Trigonal YLuO3 from first principles

This crystal was modelled from LaLuO3 (P3m1; itself made from La2O3 by substitution) by replacing La by Y.

Method
PBEsol: plane-wave DFT (VASP), gave the structure
HSE06: hybrid DFT (Quantum ESPRESSO), at the PBEsol geometry
MACE-MPA-0: machine-learned potential, relaxed for itself

Computing times, on virtual CPUs of a shared server
Method | k-points | One run
PBEsol (VASP) | 8×8×4 | not given
MS2 (GPAW) | 8×8×4 | 3.3 min on 2 CPUs
HSE06 (Quantum ESPRESSO) | 4×4×2 | not given
G0W0@PBE (ABINIT) | 4×4×2 | not given
MACE-MPA-0 | n/a | under 1 s on 1 CPU
One run is the wall time to compute the 5-atom cell from scratch, at fixed geometry with those k-points, plus any analysis of its bands, orbitals and charges, which differs between methods.

The HSE06 k-mesh misses a band edge, which was reached by a step of 0.34 eV along the PBEsol bands. PBEsol (VASP): With the Lu_3 pseudopotential, Lu's bonds to O and F come out up to about 1% shorter than in all-electron runs with the same functional, and volumes up to 4% smaller. A review of the runs doubts the band gap from G0W0@PBE (ABINIT), as the result may have an error that comes from the set-up or the analysis.

Structure
The crystal is trigonal (P3m1). Its primitive cell in extended XYZ format, in Å:
5
Lattice="3.5831 0 0 -1.7916 3.1031 0 0 0 5.7167" pbc="T T T"
O 0 0 1.979
O 1.792 1.034 3.656
O 0 2.069 0.009
Y 0 0 4.331
Lu 1.792 1.034 1.46

Y has 7 O at 2.18 to 2.49 Å; Lu has 7 O at 2.13 to 2.53 Å.

Properties
Property | Method and value
Band gap (eV) | PBEsol gives 4.31, HSE06 gives 5.96
Formation energy (eV/atom) | PBEsol gives −3.704, MACE-MPA-0 gives −3.704
Volume per atom (Å³) | PBEsol gives 12.71, MACE-MPA-0 gives 13.27
Mean static permittivity | PBEsol gives 19.0
Bulk modulus (GPa) | PBEsol gives 159, MACE-MPA-0 gives 155
Harmonic-mean electron mass (m_e) | PBEsol gives 0.800
Harmonic-mean hole mass (m_e) | PBEsol gives 0.80
Long-wavelength refractive index | PBEsol gives 2.11
Shear modulus (GPa) | PBEsol gives 50, MACE-MPA-0 gives 49
Debye temperature from elasticity (K) | PBEsol gives 356, MACE-MPA-0 gives 355

In PBEsol the valence edge is mainly O p; the conduction edge is mainly Y d and Lu d. In ABINIT, PBEsol gives a harmonic-mean hole mass of 0.89 m_e.

Stability
At 0 K, PBEsol finds no imaginary vibration at the zone centre.